Relaxed structures: BiS2

Films of BiS2 with (001) faces were cut to different thicknesses. Each has the bulk's composition, and bare surfaces. The in-plane lattice was held at the bulk's, and all atoms relaxed.

BiS2 (C2/m), relaxed in r2SCAN (VASP):
{"group": "C2/m", "cell": {"a": 15.872, "b": 4.053, "c": 11.671, "beta": 127.02}, "sites": [["Bi", "4i", 0.1093, 0.5, 0.8955], ["Bi", "4i", 0.1995, 0.5, 0.5972], ["S", "4i", 0.0354, 0, 0.4491], ["S", "4i", 0.0778, 0, 0.0389], ["S", "4i", 0.1585, 0.5, 0.3449], ["S", "4i", 0.211, 0, 0.8499]]}

The (001) surface of BiS2 (C2/m), 4.4 Å film, relaxed in r2SCAN (VASP):
6
Lattice="4.0527 0 0 -2.0264 7.9353 0 0 0 15.6848" pbc="T T F"
S 0 2.837 6.314
S 0 7.68 7.118
Bi 2.026 4.561 7.314
Bi 0 1.361 8.371
S 0 6.177 8.567
S 2.026 3.084 9.371

The (001) surface of BiS2 (C2/m), 13.2 Å film, relaxed in r2SCAN (VASP):
18
Lattice="4.0527 0 0 -2.0264 7.9353 0 0 0 24.4895" pbc="T T F"
S 0 2.462 5.987
Bi 2.026 4.278 6.673
S 0 7.608 6.951
S 0 5.817 7.989
Bi 0 1.219 8.245
S 2.026 3.125 8.931
S 2.026 6.792 10.798
Bi 0 4.928 11.361
S 2.026 1.539 11.77
S 2.026 3.376 12.719
Bi 2.026 7.922 13.128
S 0 6.057 13.691
S 2.026 1.79 15.558
Bi 0 3.695 16.245
S 2.026 7.032 16.5
S 2.026 5.242 17.538
Bi 2.026 0.636 17.816
S 0 2.453 18.503

The (001) surface of BiS2 (C2/m), 22.0 Å film, relaxed in r2SCAN (VASP):
30
Lattice="4.0527 0 0 -2.0264 7.9353 0 0 0 33.2942" pbc="T T F"
S 0 2.4 5.695
Bi 2.026 4.217 6.383
S 0 7.547 6.66
S 0 5.756 7.697
Bi 0 1.16 7.953
S 2.026 3.065 8.641
S 2.026 6.734 10.509
Bi 0 4.883 11.069
S 2.026 1.481 11.485
S 2.026 3.317 12.437
Bi 2.026 7.869 12.851
S 0 6.006 13.403
S 2.026 1.522 15.241
Bi 0 3.455 15.686
S 2.026 6.879 16.273
S 2.026 4.964 17.021
Bi 2.026 0.453 17.608
S 0 2.385 18.053
S 0 5.837 19.891
Bi 2.026 3.974 20.443
S 0 0.59 20.857
S 0 2.427 21.809
Bi 0 6.96 22.225
S 2.026 5.109 22.786
S 0 0.843 24.653
Bi 2.026 2.748 25.341
S 0 6.087 25.597
S 0 4.296 26.635
Bi 2.026 7.626 26.912
S 2.026 1.507 27.599
